Relaxed structures: HfN

In HfN, every Hf atom was replaced by Zr or In. Each began in the structure of HfN, and the atoms and the lattice relaxed within its symmetry.

InN (Fm-3m), held on the lattice of HfN, relaxed in r2SCAN (VASP):
{"group": "Fm-3m", "cell": {"a": 4.511}, "sites": [["In", "4a", 0, 0, 0], ["N", "4b", 0, 0, 0.5]]}

InN (Fm-3m), held on the lattice of HfN, relaxed in r2SCAN+SOC (VASP):
{"group": "Fm-3m", "cell": {"a": 4.513}, "sites": [["In", "4a", 0, 0, 0], ["N", "4b", 0, 0, 0.5]]}

InN (Fm-3m), held on the lattice of HfN, relaxed in rev-vdW-DF2 (CP2K):
{"group": "Fm-3m", "cell": {"a": 4.504}, "sites": [["In", "4a", 0, 0, 0], ["N", "4b", 0, 0, 0.5]]}
